Crystal record: HfRuPtSi2 (I-4m2)

HfRuPtSi2 was built from ZrRuPtSi2 (I-4m2; itself made from Co2HfSi2 by substitution) by replacing Zr by Hf.

How was it computed?
VASP relaxed the cell in PBE, with PBE PAW potentials (Si, Ru_pv, Hf_pv, Pt), a 450 eV cutoff, Gaussian smearing of 0.1 eV. A copy was also relaxed with the machine-learned potential PET-OMat-S.

Computing times, on virtual CPUs of a shared server
Method | k-points | One run
PBE (VASP) | 10×10×10 | 62 s on 1 CPU
MS2 (VASP) | 10×10×10 | 2 min on 1 CPU
PET-OMat-S | n/a | under 1 s on 1 CPU
One run is the wall time to compute the 5-atom cell from scratch, at fixed geometry with those k-points, plus any analysis of its bands, orbitals and charges, which differs between methods.

The plasma energy is the unscreened one, from the bands' slopes on the Fermi surface, which was sampled on a fine grid of its own, and not on the k-mesh. It is not the plasmon's energy, which is shifted by transitions between bands. Among metals that have been measured, Drude fits to optical data mostly come within 10% of such values for simple and noble metals. They are up to about 40% lower for transition metals and their compounds, and lower still for strongly correlated ones. The mean over directions is a root mean square. Spin-orbit coupling can matter with Hf and Pt: in tests on metals with 5d elements, it lowered the plasma energy by 5% typically and 17% at most. The product ρλ of resistivity and mean free path follows from the Fermi surface alone, which was sampled on a fine grid of its own, and not on the k-mesh. It assumes one mean free path λ for all electrons, and gives neither ρ nor λ by itself. The smaller it is, the less resistivity a thin film's or wire's surfaces add. As a guide to real films it is rough: among metals that have been measured, fits to resistivity against thickness match it for some, and are larger for most, at times tenfold. The mean over directions is a harmonic one, and can be far from the value in any one direction: here the values in the basal plane and along c differ by a factor of up to 1.7. Spin-orbit coupling can matter with Hf and Pt: in tests on W and Pt, it raised ρλ by 10 to 25%.

Where are the atoms?
The crystal is tetragonal, I-4m2 (No. 119), with a = 3.968 Å, c = 9.924 Å. Its sites are Si 4e (0, 0, 0.385); Hf 2a (0, 0, 0); Ru 2d (1/2, 0, 1/4); Pt 2c (0, 1/2, 1/4).

What does the calculation predict?
Property | Method and value
Formation energy (eV/atom) | PBE gives −0.778, PET-OMat-S gives −0.783
Volume per atom (Å³) | PBE gives 15.63, PET-OMat-S gives 15.65
Drude plasma energy (mean over directions), in eV | PBE gives 4.88
Resistivity times mean free path, ρλ (mean over directions), in 10⁻¹⁶ Ω m² | PBE gives 13.3

It has no band gap in PBE, and the states at the Fermi level are mainly Ru d and Hf d.

What is known of its stability?
At 0 K, PBE finds no imaginary vibration at the zone centre.